Relaxed structures: In2Ga2PAs3

The amount of Mg in In2Ga2PAs3 was varied, by putting it in place of one Ga atom (next to 3 As and 1 P) in cells of 32 and 16 atoms. In each cell the atoms and the lattice relaxed.

In2Ga2PAs3 (Pm), relaxed in r2SCAN (our DFT code):
{"group": "Pm", "cell": {"a": 5.816, "b": 4.112, "c": 8.285, "beta": 90.09}, "sites": [["As", "1a", 0.2287, 0, 0.0123], ["As", "1b", 0.7285, 0.5, 0.7348], ["As", "1b", 0.7684, 0.5, 0.267], ["Ga", "1a", 0.0073, 0, 0.2644], ["Ga", "1b", 0.4914, 0.5, 0.4911], ["In", "1a", 0.0039, 0, 0.7351], ["In", "1b", 0.5038, 0.5, 0.0091], ["P", "1a", 0.2679, 0, 0.4862]]}

In2Ga2PAs3 (Pm), relaxed in vdW-DF2 (VASP):
{"group": "Pm", "cell": {"a": 6.062, "b": 4.289, "c": 8.644, "beta": 90.1}, "sites": [["As", "1a", 0.2297, 0, 0.012], ["As", "1b", 0.7293, 0.5, 0.7348], ["As", "1b", 0.7676, 0.5, 0.2663], ["Ga", "1a", 0.0088, 0, 0.2656], ["Ga", "1b", 0.491, 0.5, 0.491], ["In", "1a", 0.0035, 0, 0.7348], ["In", "1b", 0.5036, 0.5, 0.0084], ["P", "1a", 0.2666, 0, 0.487]]}

In2Ga2PAs3 (Pm), relaxed in HSE06 (our DFT code):
{"group": "Pm", "cell": {"a": 5.83, "b": 4.118, "c": 8.284, "beta": 90.08}, "sites": [["As", "1a", 0.2301, 0, 0.0119], ["As", "1b", 0.7299, 0.5, 0.7351], ["As", "1b", 0.7676, 0.5, 0.2664], ["Ga", "1a", 0.0069, 0, 0.2642], ["Ga", "1b", 0.4908, 0.5, 0.4913], ["In", "1a", 0.0038, 0, 0.7356], ["In", "1b", 0.5038, 0.5, 0.0086], ["P", "1a", 0.267, 0, 0.4869]]}

Mg substituting for Ga (next to 3 As and 1 P) in In2Ga2PAs3 (Pm), 12.5% Mg, relaxed in r2SCAN (our DFT code):
32
Lattice="5.8478 8.2348 0.0015 5.8478 -8.2348 0.0015 5.8456 0 -8.3004" pbc="T T T"
As 10.112 -6.178 -6.075
In 11.723 -4.129 -6.112
As 10.135 -2.064 -6.114
In 5.894 0 -6.109
In 11.757 0 -6.065
As 10.135 2.064 -6.114
In 11.723 4.129 -6.112
As 10.112 6.178 -6.075
Ga 8.7 -6.135 -4.056
Ga 8.733 -2.042 -4.109
P 7.485 0 -4.123
Ga 8.733 2.042 -4.109
Ga 8.7 6.135 -4.056
P 7.392 -4.093 -4.043
P 13.277 0 -3.997
P 7.392 4.093 -4.043
Ga 5.852 -4.143 -2.202
As 4.445 -2.143 -2.214
As 10.329 -2.032 -2.21
Mg 5.877 0 -2.208
Ga 11.739 0 -2.185
As 10.329 2.032 -2.21
As 4.445 2.143 -2.214
Ga 5.852 4.143 -2.202
As 7.172 -4.102 -0.107
In 2.947 -2.086 -0.082
As 1.352 0 -0.107
In 2.947 2.086 -0.082
As 7.172 4.102 -0.107
In 8.803 -2.043 -0.047
As 7.212 0 -0.018
In 8.803 2.043 -0.047

Mg substituting for Ga (next to 3 As and 1 P) in In2Ga2PAs3 (Pm), 12.5% Mg, relaxed in PBEsol (our DFT code):
32
Lattice="5.832 8.211 0.0007 5.832 -8.211 0.0007 5.831 0 -8.2704" pbc="T T T"
As 10.086 -6.161 -6.053
In 11.694 -4.118 -6.09
As 10.112 -2.058 -6.093
In 5.88 0 -6.087
As 10.112 2.058 -6.093
In 11.694 4.118 -6.09
As 10.086 6.161 -6.053
In 11.728 0 -6.038
Ga 8.707 -2.041 -4.096
P 7.471 0 -4.113
Ga 8.707 2.041 -4.096
Ga 8.669 -6.117 -4.042
P 7.372 -4.081 -4.03
P 13.244 0 -3.983
P 7.372 4.081 -4.03
Ga 8.669 6.117 -4.042
Ga 5.836 -4.134 -2.196
As 4.434 -2.137 -2.207
As 10.299 -2.025 -2.202
Mg 5.86 0 -2.212
Ga 11.706 0 -2.18
As 10.299 2.025 -2.202
As 4.434 2.137 -2.207
Ga 5.836 4.134 -2.196
As 7.154 -4.089 -0.106
In 2.941 -2.081 -0.081
As 1.351 0 -0.105
In 2.941 2.081 -0.081
As 7.154 4.089 -0.106
In 8.78 -2.035 -0.047
As 7.187 0 -0.02
In 8.78 2.035 -0.047

Mg substituting for Ga (next to 3 As and 1 P) in In2Ga2PAs3 (Pm), 12.5% Mg, relaxed in vdW-DF2 (VASP):
32
Lattice="6.0877 8.5788 0.0028 6.0877 -8.5788 0.0028 6.0837 0 -8.6442" pbc="T T T"
In 12.201 -4.297 -6.358
As 10.551 -2.146 -6.365
In 6.141 0 -6.358
As 10.551 2.146 -6.365
In 12.201 4.297 -6.358
As 10.533 -6.437 -6.325
In 12.243 0 -6.326
As 10.533 6.437 -6.325
Ga 9.079 -2.116 -4.278
P 7.758 0 -4.267
Ga 9.079 2.116 -4.278
Ga 9.057 -6.39 -4.214
P 7.689 -4.265 -4.212
P 13.809 0 -4.173
P 7.689 4.265 -4.212
Ga 9.057 6.39 -4.214
Ga 6.09 -4.301 -2.3
As 4.645 -2.19 -2.302
As 10.746 -2.122 -2.294
Mg 6.135 0 -2.31
Ga 12.227 0 -2.283
As 10.746 2.122 -2.294
As 4.645 2.19 -2.302
Ga 6.09 4.301 -2.3
As 7.475 -4.273 -0.107
In 3.071 -2.176 -0.089
As 1.418 0 -0.11
In 3.071 2.176 -0.089
As 7.475 4.273 -0.107
In 9.157 -2.119 -0.037
As 7.493 0 -0.049
In 9.157 2.119 -0.037

Mg substituting for Ga (next to 3 As and 1 P) in In2Ga2PAs3 (Pm), 12.5% Mg, relaxed in HSE06 (our DFT code):
32
Lattice="5.874 8.2151 0.003 5.874 -8.2151 0.003 5.8696 0 -8.3118" pbc="T T T"
As 10.157 -6.162 -6.084
In 11.78 -4.119 -6.119
As 10.179 -2.059 -6.123
In 5.923 0 -6.116
In 11.815 0 -6.072
As 10.179 2.059 -6.123
In 11.78 4.119 -6.119
As 10.157 6.162 -6.084
Ga 8.734 -6.121 -4.06
P 7.418 -4.083 -4.053
Ga 8.768 -2.038 -4.113
P 7.512 0 -4.133
Ga 8.768 2.038 -4.113
P 7.418 4.083 -4.053
Ga 8.734 6.121 -4.06
P 13.328 0 -4.006
Ga 5.88 -4.129 -2.203
As 4.454 -2.134 -2.215
As 10.367 -2.029 -2.209
Mg 5.908 0 -2.215
Ga 11.791 0 -2.185
As 10.367 2.029 -2.209
As 4.454 2.134 -2.215
Ga 5.88 4.129 -2.203
As 7.204 -4.09 -0.102
In 2.969 -2.08 -0.078
As 1.355 0 -0.103
In 2.969 2.08 -0.078
As 7.204 4.09 -0.102
In 8.853 -2.037 -0.041
As 7.241 0 -0.017
In 8.853 2.037 -0.041

Mg substituting for Ga (next to 3 As and 1 P) in In2Ga2PAs3 (Pm), 25% Mg, relaxed in r2SCAN (our DFT code):
16
Lattice="-5.894 -4.1047 -0.0031 5.894 -4.1047 0.0031 0.0044 4.1047 8.3467" pbc="T T T"
As 1.332 -4.105 0.015
In 0.067 0 2.147
As 4.323 -2.058 2.222
As -1.571 -2.047 2.219
In 0.06 -4.105 2.286
Ga -3.002 -2.086 4.232
Ga 2.892 -2.019 4.235
P 1.615 0 4.156
P 1.593 -4.105 4.337
Ga -0.009 -4.105 6.133
As -1.435 -2.108 6.119
As 4.459 -1.996 6.122
Mg 0.052 0 6.122
As -4.528 0 8.194
In -2.903 -2.091 8.29
In 2.991 -2.014 8.293

Mg substituting for Ga (next to 3 As and 1 P) in In2Ga2PAs3 (Pm), 25% Mg, relaxed in PBEsol (our DFT code):
16
Lattice="-5.8786 -4.0878 -0.002 5.8786 -4.0878 0.002 0.003 4.0878 8.3215" pbc="T T T"
As 1.32 -4.088 0.018
In 0.07 0 2.132
As 4.312 -2.051 2.217
As -1.566 -2.037 2.215
In 0.06 -4.088 2.289
P 1.612 0 4.132
Ga -2.999 -2.073 4.22
Ga 2.879 -2.015 4.222
P 1.588 -4.088 4.328
Ga -0.012 -4.088 6.113
As -1.435 -2.097 6.104
As 4.444 -1.991 6.106
Mg 0.058 0 6.092
As -4.514 0 8.167
In -2.896 -2.085 8.27
In 2.983 -2.003 8.272

Mg substituting for Ga (next to 3 As and 1 P) in In2Ga2PAs3 (Pm), 25% Mg, relaxed in vdW-DF2 (VASP):
16
Lattice="-6.1295 -4.2737 -0.0019 6.1295 -4.2737 0.0019 0.0027 4.2737 8.6741" pbc="T T T"
As -1.632 -2.133 2.309
As 4.498 -2.141 2.311
In 0.075 0 2.251
In 0.071 -4.274 2.354
Ga -3.131 -2.181 4.409
Ga 2.999 -2.093 4.411
P 1.653 0 4.363
P 1.642 -4.274 4.496
Ga -0.02 -4.274 6.366
As -1.47 -2.163 6.361
As 4.659 -2.11 6.363
Mg 0.052 0 6.35
As -4.705 0 8.527
In -3.021 -2.183 8.612
In 3.108 -2.091 8.613
As 1.381 0 8.647

Mg substituting for Ga (next to 3 As and 1 P) in In2Ga2PAs3 (Pm), 25% Mg, relaxed in HSE06 (our DFT code):
16
Lattice="-5.9002 -4.1103 -0.0024 5.9002 -4.1103 0.0024 0.0035 4.1103 8.3535" pbc="T T T"
As 1.338 -4.11 0.016
In 0.066 0 2.148
As 4.332 -2.06 2.221
As -1.568 -2.05 2.219
In 0.06 -4.11 2.283
Ga -3.009 -2.087 4.234
Ga 2.891 -2.023 4.237
P 1.612 0 4.154
P 1.589 -4.11 4.334
Ga -0.011 -4.11 6.14
As -1.441 -2.109 6.13
As 4.46 -2.001 6.132
Mg 0.053 0 6.124
As -4.53 0 8.207
In -2.905 -2.093 8.301
In 2.995 -2.018 8.303
